Monoclinic KZnSO4F from first principles

This crystal was derived from NaZnSO4F (C2/c) by replacing Na by K.

We optimised the atoms and lattice with plane-wave HSE06 in our DFT code, keeping the symmetry. We then ran G0W0@r2SCAN (VASP) on the result. For comparison we relaxed it with r2SCAN (our DFT code).

Computing times, on virtual CPUs of a shared AMD EPYC server
Method | k-points | One run
HSE06 (our DFT code) | 4×4×3 | 57 s on 2 CPUs
r2SCAN (our DFT code) | 5×5×4 | 84 s on 1 CPU
r2SCAN+D3(BJ)-ATM (our DFT code) | 5×5×4 | 48 s on 1 CPU
G0W0@r2SCAN (VASP) | 3×3×2 | not given
evGW@r2SCAN (VASP) | 2×2×2 | not given
One run is the wall time to compute the 16-atom cell from scratch, at fixed geometry with those k-points, plus any analysis of its bands, orbitals and charges, which differs between methods. Semilocal runs correct the energies, forces and stresses of HSE06 (our DFT code) for a coarse k-mesh, and a single run's time leaves them out.

A machine-learned potential finds that this structure, once disturbed, distorts and gains at least 12 meV per atom. The G0W0@r2SCAN k-mesh misses a band edge, which was reached by a step of 0.08 eV along the r2SCAN bands. The formation energy's elemental references include the S8 molecule.

The crystal is monoclinic (C2/c). Its primitive cell in fractional coordinates:
a, b, c = 5.779, 5.779, 7.203 Å; α, β, γ = 103.63°, 103.63°, 104.88°
O 0.8815 0.2958 0.135
O 0.1185 0.7042 0.865
O 0.7042 0.1185 0.365
O 0.2958 0.8815 0.635
O 0.768 0.5561 0.3907
O 0.232 0.4439 0.6093
O 0.4439 0.232 0.1093
O 0.5561 0.768 0.8907
F 0.9288 0.0712 0.75
F 0.0712 0.9288 0.25
K 0.6568 0.3432 0.75
K 0.3432 0.6568 0.25
S 0.3011 0.6989 0.75
S 0.6989 0.3011 0.25
Zn 0 0 0.5
Zn 0 0 0

At 0 K, HSE06 finds it unstable, with imaginary vibration at the zone centre (down to 61i cm⁻¹).

Property | Method and value
Band gap (eV) | HSE06 gives 6.08, G0W0@r2SCAN gives 7.35, r2SCAN gives 4.90
Formation energy (eV/atom) | HSE06 gives −1.870, r2SCAN gives −1.957
Volume per atom (Å³) | HSE06 gives 13.40, r2SCAN gives 13.01
Harmonic-mean electron mass (m_e) | r2SCAN gives 0.535

In HSE06 the gap is nearly direct. evGW@r2SCAN tends to overestimate gaps. The self-consistent evGW@r2SCAN in the program VASP gives a band gap of 8.24 eV.